Relaxed structures: Y2SnN

Films of Y2SnN were cut with (10-10) or (11-20) faces. Each has the bulk's composition, and bare surfaces. Indices refer to the conventional cell of the ordered crystal (P63/mmc). The in-plane lattice was held at the bulk's, and all atoms relaxed.

The (10-10) surface of Y2SnN (P63/mmc), 15.1 Å film, relaxed in r2SCAN:
40
Lattice="3.5471 0 0 0 15.2684 0 0 0 27.1267" pbc="T T F"
Y 0 9.17 6.497
Y 0 13.732 6.497
Sn 0 3.817 6.589
N 1.774 8.057 7.424
N 1.774 14.846 7.424
Y 0 1.154 8.283
Y 0 6.481 8.283
Sn 0 11.451 8.448
Sn 1.774 3.817 9.16
Y 1.774 9.039 9.561
Y 1.774 13.864 9.561
N 0 0.003 10.471
N 0 7.632 10.471
Y 1.774 1.371 11.418
Y 1.774 6.263 11.418
Sn 1.774 11.451 11.75
Sn 0 3.817 12.614
Y 0 8.897 12.573
Y 0 14.005 12.573
N 1.774 0 13.563
N 1.774 7.634 13.563
Sn 0 11.451 14.513
Y 0 1.263 14.554
Y 0 6.371 14.554
Sn 1.774 3.817 15.377
Y 1.774 9.005 15.708
Y 1.774 13.898 15.708
N 0 7.637 16.656
N 0 15.266 16.656
Y 1.774 1.404 17.566
Y 1.774 6.23 17.566
Sn 1.774 11.451 17.966
Sn 0 3.817 18.679
Y 0 8.788 18.843
Y 0 14.115 18.843
N 1.774 0.422 19.703
N 1.774 7.212 19.703
Sn 0 11.451 20.537
Y 0 1.536 20.63
Y 0 6.098 20.63

The (10-10) surface of Y2SnN (P63/mmc), 15.1 Å film, relaxed in PBEsol:
40
Lattice="3.4954 0 0 0 15.2655 0 0 0 27.1267" pbc="T T F"
Y 0 9.162 6.608
Y 0 13.737 6.608
Sn 0 3.816 6.712
N 1.748 8.032 7.499
N 1.748 14.866 7.499
Y 0 1.144 8.373
Y 0 6.488 8.373
Sn 0 11.449 8.557
Sn 1.748 3.816 9.306
Y 1.748 9.017 9.626
Y 1.748 13.881 9.626
N 0 0.003 10.521
N 0 7.629 10.521
Y 1.748 1.345 11.464
Y 1.748 6.288 11.464
Sn 1.748 11.449 11.734
Sn 0 3.816 12.615
Y 0 8.899 12.586
Y 0 13.999 12.586
N 1.748 0 13.563
N 1.748 7.633 13.563
Y 0 1.266 14.541
Y 0 6.366 14.541
Sn 0 11.449 14.512
Sn 1.748 3.816 15.392
Y 1.748 8.977 15.663
Y 1.748 13.921 15.663
N 0 7.636 16.605
N 0 15.262 16.605
Y 1.748 1.384 17.501
Y 1.748 6.249 17.501
Sn 1.748 11.449 17.821
Sn 0 3.816 18.57
Y 0 8.777 18.754
Y 0 14.121 18.754
N 1.748 0.399 19.627
N 1.748 7.233 19.627
Sn 0 11.449 20.415
Y 0 1.529 20.518
Y 0 6.104 20.518

The (11-20) surface of Y2SnN (P63/mmc), 8.7 Å film, relaxed in r2SCAN:
40
Lattice="15.2684 0 0 0 6.1437 0 0 0 19.9909" pbc="T T F"
Y 1.214 1.245 6.39
Y 6.42 1.245 6.39
Y 8.849 4.899 6.39
Y 14.054 4.899 6.39
Sn 11.451 0.685 6.581
Sn 3.817 5.459 6.581
N 0 3.072 6.799
N 7.634 3.072 6.799
Sn 3.817 2.044 7.989
Sn 11.451 4.1 7.989
N 0 0 8.087
N 7.634 0 8.087
Y 9.018 2.004 8.223
Y 13.884 2.004 8.223
Y 1.384 4.14 8.223
Y 6.25 4.14 8.223
Sn 11.451 0.852 9.995
Y 1.329 1.057 9.995
Y 6.305 1.057 9.995
N 0 3.072 9.995
N 7.634 3.072 9.995
Y 8.963 5.086 9.995
Y 13.939 5.086 9.995
Sn 3.817 5.291 9.995
Y 9.018 2.004 11.768
Y 13.884 2.004 11.768
Y 1.384 4.14 11.768
Y 6.25 4.14 11.768
N 0 0 11.904
N 7.634 0 11.904
Sn 3.817 2.044 12.002
Sn 11.451 4.1 12.002
N 0 3.072 13.192
N 7.634 3.072 13.192
Sn 11.451 0.685 13.41
Sn 3.817 5.459 13.41
Y 1.214 1.245 13.601
Y 6.42 1.245 13.601
Y 8.849 4.899 13.601
Y 14.054 4.899 13.601

The (11-20) surface of Y2SnN (P63/mmc), 8.7 Å film, relaxed in PBEsol:
40
Lattice="15.2655 0 0 0 6.0543 0 0 0 19.9909" pbc="T T F"
Y 1.224 1.218 6.457
Y 6.409 1.218 6.457
Y 8.856 4.836 6.457
Y 14.042 4.836 6.457
Sn 11.449 0.693 6.684
Sn 3.816 5.361 6.684
N 0 3.027 6.806
N 7.633 3.027 6.806
N 0 0 8.106
N 7.633 0 8.106
Sn 3.816 2.064 8.065
Sn 11.449 3.991 8.065
Y 8.984 1.976 8.26
Y 13.915 1.976 8.26
Y 1.351 4.078 8.26
Y 6.282 4.078 8.26
Sn 11.449 0.909 9.995
Y 1.333 1.03 9.995
Y 6.3 1.03 9.995
N 0 3.027 9.995
N 7.633 3.027 9.995
Y 8.965 5.024 9.995
Y 13.933 5.024 9.995
Sn 3.816 5.146 9.995
Y 8.984 1.976 11.73
Y 13.915 1.976 11.73
Y 1.351 4.078 11.73
Y 6.282 4.078 11.73
N 0 0 11.885
N 7.633 0 11.885
Sn 3.816 2.064 11.926
Sn 11.449 3.991 11.926
N 0 3.027 13.185
N 7.633 3.027 13.185
Sn 11.449 0.693 13.307
Sn 3.816 5.361 13.307
Y 1.224 1.218 13.534
Y 6.409 1.218 13.534
Y 8.856 4.836 13.534
Y 14.042 4.836 13.534
